Nb2Rh2AsP (P21/m)

This crystal was built from NbRhP (Pnma) by replacing 50% of the P by As in an ordered pattern.

How was it computed?
The geometry is from r2SCAN (500 eV cutoff) under symmetry constraints. Values from the hybrid HSE06 and PBEsol follow a separate relaxation.

Computing times, on virtual CPUs of a shared AMD EPYC server
Method | k-points | One run
r2SCAN | 5×8×5 | 95 s on 1 CPU
PBEsol | 5×8×5 | 66 s on 1 CPU
r2SCAN (second run) | 5×8×5 | 67 s on 1 CPU
HSE06 | 5×8×5 | 57 s on 8 CPUs
One run is the wall time to compute the 12-atom cell from scratch, at fixed geometry with those k-points, plus any analysis of its bands, orbitals and charges, which differs between methods.

The formation energy's elemental references include orthorhombic P. HSE06 tends to make a metal's bands too wide and its moments too large, so a GGA is often nearer to measurement. The density of states is a broadened average over interpolated bands, and can be 20% or more from the value at the Fermi level itself.

Where are the atoms?
The crystal is monoclinic (P21/m). Its primitive cell in fractional coordinates:
a, b, c = 6.411, 3.798, 7.306 Å; α, β, γ = 90°, 90.1°, 90°
As 0.7712 0.25 0.3702
As 0.2288 0.75 0.6298
P 0.7354 0.75 0.8792
P 0.2646 0.25 0.1208
Nb 0.5279 0.25 0.669
Nb 0.4721 0.75 0.331
Nb 0.9694 0.75 0.1608
Nb 0.0306 0.25 0.8392
Rh 0.6435 0.25 0.0497
Rh 0.3565 0.75 0.9503
Rh 0.8414 0.75 0.5788
Rh 0.1587 0.25 0.4212

What does the calculation predict?
Property | r2SCAN | HSE06 | PBEsol
Formation energy (eV/atom) | −0.826 | −0.983 | −0.831
Volume per atom (Å³) | 14.83 | 14.59 | 14.54
Bulk modulus (GPa) | 223 | n/a | 237
Density of states within 0.4 eV of E_F (states/eV per atom) | 0.56 | 0.40 | 0.63
Shear modulus (GPa) | 82 | n/a | 87
Debye temperature from elasticity (K) | 404 | n/a | 415

It has no band gap in r2SCAN, and the states at the Fermi level are mainly Nb d and Rh d. It has none in HSE06 either.

What is known of its stability?
At 0 K, PBEsol finds no imaginary vibration at the zone centre.